Relaxed structures: Cd2AsBr

In Cd2AsBr, every Cd atom was replaced by Mg, Cu or Zn. Each began in the structure of Cd2AsBr, and the atoms and the lattice relaxed within its symmetry.

Mg2AsBr (R3m), relaxed in LDA (VASP):
{"group": "R3m", "cell": {"a": 4.338, "c": 20.092}, "sites": [["As", "3a", 0, 0, 0.3654], ["Br", "3a", 0, 0, 0.8761], ["Mg", "3a", 0, 0, 0.0216], ["Mg", "3a", 0, 0, 0.4869]]}
